Relaxed structures: AcCuTeO6

Films of AcCuTeO6 with (11-20) faces were cut to different thicknesses. Each has the bulk's composition, and bare surfaces. Indices refer to the conventional cell of the ordered crystal (P312). The in-plane lattice was held at the bulk's, and all atoms relaxed.

The (11-20) surface of AcCuTeO6 (P312), 5.2 Å film, spin-polarized, relaxed in r2SCAN:
18
Lattice="5.4079 0 0 0 8.9567 0 0 0 17.6026" pbc="T T F"
O 3.877 8.49 6.481
O 3.917 5.905 7.31
O 3.971 3.256 7.447
Te 5.072 7.498 7.443
O 1.003 8.763 7.406
Cu 5.135 4.567 7.6
O 0.904 6.019 7.628
Ac 2.863 1.35 7.969
O 1.006 3.414 8.411
O 4.402 7.893 9.192
Ac 2.545 5.829 9.633
Cu 0.273 0.089 10.003
O 4.504 1.54 9.974
Te 0.336 3.02 10.159
O 4.405 4.284 10.196
O 1.437 7.734 10.155
O 1.491 1.426 10.292
O 1.531 4.011 11.122

The (11-20) surface of AcCuTeO6 (P312), 5.2 Å film, spin-polarized, relaxed in PBEsol:
18
Lattice="5.3644 0 0 0 8.9639 0 0 0 17.6026" pbc="T T F"
O 3.807 8.485 6.473
O 3.871 5.896 7.327
Te 5.03 7.513 7.439
O 0.988 8.81 7.379
O 3.949 3.235 7.537
Cu 5.105 4.575 7.614
O 0.918 6.019 7.577
Ac 2.852 1.324 8
O 1.037 3.445 8.413
O 4.328 7.927 9.19
Ac 2.513 5.806 9.603
Cu 0.26 0.093 9.988
O 4.446 1.537 10.026
O 1.415 7.717 10.065
Te 0.335 3.031 10.164
O 4.376 4.328 10.224
O 1.493 1.414 10.276
O 1.558 4.004 11.129

The (11-20) surface of AcCuTeO6 (P312), 7.8 Å film, spin-polarized, relaxed in r2SCAN:
27
Lattice="5.4079 0 0 0 8.9567 0 0 0 20.1903" pbc="T T F"
O 4.458 8.815 6.632
O 4.152 3.348 6.656
O 4.386 6.007 6.684
Cu 5.249 4.529 7.405
Te 5.329 7.448 7.521
Ac 2.869 1.567 7.708
O 1.448 8.438 7.937
O 0.962 5.86 8.074
O 0.743 3.082 8.262
O 4.388 7.684 9.134
O 4.096 4.228 9.457
O 4.192 1.549 9.768
Cu 0 0.092 10.095
Te 0 3.067 10.095
Ac 2.704 6.078 10.095
O 1.216 1.549 10.422
O 1.312 4.228 10.733
O 1.02 7.684 11.056
O 4.665 3.082 11.929
O 4.446 5.86 12.116
O 3.96 8.438 12.254
Ac 2.539 1.567 12.483
Te 0.079 7.448 12.67
Cu 0.159 4.529 12.785
O 1.256 3.348 13.534
O 1.022 6.007 13.507
O 0.95 8.815 13.558

The (11-20) surface of AcCuTeO6 (P312), 7.8 Å film, spin-polarized, relaxed in PBEsol (doubtful):
27
Lattice="5.3644 0 0 0 8.9639 0 0 0 20.1903" pbc="T T F"
O 4.417 8.806 6.616
O 4.127 3.33 6.701
O 4.362 6 6.713
Cu 5.239 4.527 7.426
Te 5.314 7.463 7.529
Ac 2.896 1.63 7.581
O 1.472 8.477 7.933
O 0.987 5.869 8.115
O 0.805 3.092 8.29
O 4.369 7.72 9.182
O 4.031 4.204 9.432
O 4.206 1.494 9.673
Cu 0 0.099 10.095
Te 0 3.067 10.095
Ac 2.682 6.066 10.095
O 1.159 1.494 10.518
O 1.333 4.204 10.758
O 0.996 7.72 11.008
O 4.559 3.092 11.9
O 4.378 5.869 12.075
O 3.893 8.477 12.258
Ac 2.469 1.63 12.609
Te 0.05 7.463 12.662
Cu 0.126 4.527 12.764
O 1.237 3.33 13.489
O 1.002 6 13.477
O 0.948 8.806 13.574

The (11-20) surface of AcCuTeO6 (P312), 10.4 Å film, spin-polarized, relaxed in r2SCAN:
36
Lattice="5.4079 0 0 0 8.9567 0 0 0 22.778" pbc="T T F"
O 4.334 8.768 6.612
O 4.415 3.282 6.653
O 4.344 5.98 6.761
Cu 5.371 4.576 7.416
Ac 2.941 1.822 7.565
Te 5.209 7.479 7.586
O 1.025 6.008 8.007
O 1.12 8.664 8.321
O 0.98 3.318 8.454
O 4.288 7.575 9.213
O 3.963 3.986 9.304
O 4.374 1.406 9.474
Ac 2.638 5.877 10.046
Te 5.342 2.963 10.08
Cu 0.105 8.927 10.102
O 1.206 1.58 10.606
O 0.914 4.342 10.98
O 1.055 7.492 11.026
O 4.353 3.014 11.751
O 4.494 8.82 11.798
O 4.202 6.058 12.172
Ac 2.77 1.398 12.732
Cu 5.303 4.449 12.676
Te 0.066 7.442 12.698
O 1.034 5.885 13.304
O 1.445 8.464 13.474
O 1.12 3.097 13.565
O 4.428 7.796 14.324
O 4.288 4.186 14.457
O 4.383 1.53 14.771
Te 0.199 3 15.192
Ac 2.467 6.3 15.213
Cu 0.037 0.098 15.362
O 1.064 1.502 16.017
O 0.992 7.761 16.125
O 1.073 4.29 16.166

The (11-20) surface of AcCuTeO6 (P312), 10.4 Å film, spin-polarized, relaxed in PBEsol:
36
Lattice="5.3644 0 0 0 8.9639 0 0 0 22.778" pbc="T T F"
O 4.245 8.793 6.634
O 4.358 3.294 6.65
O 4.331 5.987 6.709
Cu 5.325 4.592 7.409
Ac 2.911 1.823 7.598
Te 5.161 7.496 7.582
O 1.02 6.001 8.027
O 1.131 8.686 8.296
O 0.96 3.316 8.423
O 4.242 7.56 9.223
O 3.874 3.955 9.279
O 4.325 1.384 9.484
Te 5.288 2.964 10.072
Ac 2.622 5.874 10.062
Cu 0.12 8.932 10.106
O 1.231 1.596 10.587
O 0.892 4.368 10.956
O 1.073 7.5 11.026
O 4.291 3.018 11.752
O 4.472 8.85 11.822
O 4.133 6.078 12.191
Ac 2.742 1.392 12.716
Cu 5.244 4.45 12.672
Te 0.076 7.446 12.706
O 1.039 5.866 13.294
O 1.491 8.437 13.499
O 1.122 3.078 13.555
O 4.404 7.798 14.355
O 4.234 4.204 14.482
O 4.345 1.519 14.751
Te 0.203 3.014 15.196
Ac 2.454 6.305 15.18
Cu 0.039 0.11 15.369
O 1.034 1.505 16.069
O 1.12 4.311 16.144
O 1.006 7.776 16.128
